Computed properties of MgMn3STe3 (C2)

This crystal was built from MgZn3STe3 (Amm2; itself made from ZnTe by substitution) by replacing Zn by Mn.

PBEsol: plane-wave DFT (our DFT code), gave the structure
HSE06: hybrid DFT (VASP), at the PBEsol geometry
PBEsol+SOC: plane-wave DFT (VASP), at the PBEsol geometry

Computing times, on virtual CPUs of a shared AMD EPYC server
Method | k-points | One run
PBEsol (our DFT code) | 4×4×3 | 77 s on 2 CPUs
PBEsol+SOC (VASP) | 4×4×3 | not given
r2SCAN (our DFT code) | 4×4×3 | 77 s on 2 CPUs
HSE06 (VASP) | 2×2×2 | not given
HISS (our DFT code) | 2×2×2 | 2.4 min on 2 CPUs
PBEsol+DMFT (w2dynamics) | 8×6×6 | not given
One run is the wall time to compute the 16-atom cell from scratch, at fixed geometry with those k-points, plus any analysis of its bands, orbitals and charges, which differs between methods. Semilocal runs correct the energies, forces and stresses of HSE06 (VASP) and HISS (our DFT code) for a coarse k-mesh, and a single run's time leaves them out. DMFT's k-points and times are for primitive cells, which can have fewer atoms, and one run covers its bands and all the iterations of its loop.

The formation energy's elemental references include antiferromagnetic fcc Mn and the S8 molecule. The HSE06 k-mesh is coarse, which can put its gap about 0.05 eV off. Bulk MgMn3STe3 was computed with one antiparallel order, which can lower its symmetry. At its relaxed geometry under PBEsol, the parallel order ends about 280 meV per magnetic atom higher, and no other order was tried.

The crystal is monoclinic, C2 (No. 5), with a = 8.419 Å, b = 12.099 Å, c = 4.197 Å, β = 91.5°. Its sites are Mg 2a (0, 0.2497, 0); S 2b (0, 0.6335, 1/2); Mn 2a (0, 0.7282, 0), 4c (0.284, 0.0107, 0.516); Te 4c (0.236, 0.8803, 0.012), 2b (0, 0.1066, 1/2). Mg has 4 Te at 2.72 to 2.73 Å.

Property | Method and value
Band gap (eV) | PBEsol gives 0.90, HSE06 gives 2.06, PBEsol+SOC gives 0.81
Formation energy (eV/atom) | PBEsol gives −0.274
Volume per atom (Å³) | PBEsol gives 26.71
Bulk modulus (GPa) | PBEsol gives 38

In PBEsol the gap is nearly direct; the valence edge is mainly Te p and Mn d; the conduction edge is mainly Mn d. r2SCAN in our DFT code disagrees on the formation energy, giving −0.812 eV/atom. LDA in the program VASP disagrees on the formation energy, giving −0.105 eV/atom. Dynamical mean-field theory (PBEsol+DMFT in w2dynamics; U = 6.8 eV and J = 0.76 eV on Mn d; a static U of 3 eV on S p and 2 eV on Te p) describes the paramagnet at 600 K. Such results depend on U and J, and a gap is typically 0.6 eV off. The paramagnet is an insulator, whose gap is set by a wide band with few states. It has a gap of about 2.3 eV and unscreened d moments of up to 4.8 μB.

At 0 K, PBEsol finds no imaginary vibration at the zone centre. The hybrid HISS in our DFT code and the machine-learned potential PET-OMat-S relax the crystal into a higher symmetry, or very nearly so.